Computed properties of Cd4S2SeTe (R3m)

This crystal was built from Zn4S2SeTe (R3m; itself made from ZnS by substitution) by replacing Zn by Cd.

Method
We optimised the atoms and lattice with plane-wave PBE in VASP, keeping the symmetry. For comparison we relaxed it with the machine-learned potential PET-OMAD-S.

Computing times, on virtual CPUs of a shared server
Method | k-points | One run
PBE (VASP) | 6×6×6 | 2.1 min on 2 CPUs
PET-OMAD-S | n/a | under 1 s on 1 CPU
One run is the wall time to compute the 8-atom cell from scratch, at fixed geometry with those k-points, plus any analysis of its bands, orbitals and charges, which differs between methods.

The formation energy's elemental references include the S8 molecule.

Properties
Property | Method and value
Formation energy (eV/atom) | PBE gives −0.555, PET-OMAD-S gives −0.523
Volume per atom (Å³) | PBE gives 29.47, PET-OMAD-S gives 27.75
Bulk modulus (GPa) | PET-OMAD-S gives 51

It has no band gap in PBE.

Stability
At 0 K, PET-OMAD-S finds no imaginary vibration in a supercell of 32 atoms.

Structure
The crystal is trigonal (R3m). Its primitive cell in JSON:
{"lattice_angstrom": [[-4.3628, 0.0, 0.0], [2.1814, 3.7783, 0.0], [0.0, 2.5189, -14.3003]], "species": ["S", "S", "Cd", "Cd", "Cd", "Cd", "Se", "Te"], "fractional": [[0.4329, 0.8657, 0.7014], [0.6886, 0.3773, 0.9341], [0.0045, 0.0091, 0.9864], [0.2537, 0.5075, 0.2388], [0.4925, 0.9849, 0.5226], [0.7487, 0.4974, 0.7539], [0.9418, 0.8837, 0.1745], [0.1872, 0.3744, 0.4384]]}